Crystal record: MnZn3O4 (P-43m)

This crystal was derived from CoO (F-43m) by replacing Co by Zn, then replacing 25% of the Zn by Mn in an ordered pattern.

Method
The geometry is from r2SCAN (our DFT code, 500 eV cutoff) under symmetry constraints. Single-point runs followed with PBEsol+SOC (VASP). Values from PBEsol (our DFT code) follow a separate relaxation.

Computing times, on virtual CPUs of a shared AMD EPYC server
Method | k-points | One run
r2SCAN (our DFT code) | 8×8×8 | 61 s on 1 CPU
r2SCAN (VASP) | 8×8×8 | not given
PBEsol (our DFT code) | 8×8×8 | 38 s on 1 CPU
PBEsol+SOC (VASP) | 8×8×8 | not given
r2SCAN+rVV10 (our DFT code) | 8×8×8 | 39 s on 1 CPU
HISS (our DFT code) | 8×8×8 | 59 s on 8 CPUs
HSE06 (our DFT code) | 8×8×8 | 44 s on 12 CPUs
RPA@r2SCAN (VASP) | n/a | not given
PBEsol+DMFT (w2dynamics) | 14×14×14 | not given
One run is the wall time to compute the 8-atom cell from scratch, at fixed geometry with those k-points, plus any analysis of its bands, orbitals and charges, which differs between methods. The RPA's time for a cell covers about twenty starts of its program, on the primitive cell and several k-meshes, which count as one run. DMFT's k-points and times are for primitive cells, which can have fewer atoms, and one run covers its bands and all the iterations of its loop.

r2SCAN often misses the gap of magnetic compounds like this one. The formation energy's elemental references include antiferromagnetic fcc Mn. Bulk MnZn3O4 was computed with parallel spins. At its relaxed geometry under PBEsol, the lower of two antiparallel starts ends within 15 meV per magnetic atom, so the true order is left open.

Structure
The crystal is cubic (P-43m). Its primitive cell in fractional coordinates:
a, b, c = 4.596, 4.596, 4.596 Å; α, β, γ = 90°, 90°, 90°
O 0.7555 0.7445 0.7555
O 0.7555 0.2555 0.2445
O 0.2445 0.7445 0.2445
O 0.2445 0.2555 0.7555
Mn 0.5 0 0.5
Zn 0.5 0.5 0
Zn 0 0 0
Zn 0 0.5 0.5

Properties
Property | Method and value
Formation energy (eV/atom) | r2SCAN gives −1.675, PBEsol gives −1.393
Spin moment per atom (μB) | r2SCAN gives 0.62, PBEsol gives 0.62, PBEsol+SOC gives 0.62
Volume per atom (Å³) | r2SCAN gives 12.13, PBEsol gives 12.02
Bulk modulus (GPa) | PBEsol gives 140

It has no band gap in r2SCAN, and the states at the Fermi level are mainly Mn d and O p. Dynamical mean-field theory (PBEsol+DMFT in w2dynamics; U = 6.8 eV and J = 0.76 eV on Mn d; a static U of 8 eV on O p) describes the paramagnet at 600 K. Such results depend on U and J, and a gap is typically 0.6 eV off. The paramagnet is an insulator, whose gap is set by a wide band with few states. It has a gap of about 2.1 eV and unscreened d moments of up to 4.8 μB.

Stability
At 0 K, r2SCAN finds no imaginary vibration at the zone centre. Its r2SCAN energy of mixing from ZnO and MnO in the F-43m structure is −11 meV/atom. The RPA's numerical error is about 5 meV per atom in a crystal with a clear gap and 15 in one without (40 in a magnetic metal), or at times three times that, so it doesn't resolve smaller differences. Its formation energies count from magnetic elements whose own energies can be 0.1 to 0.2 eV per atom off. In RPA@r2SCAN (VASP), at the r2SCAN geometry, this crystal's formation energy from the elements is −1.757 eV/atom, and its energy of mixing from ZnO and MnO in the F-43m structure is 15.7 meV/atom.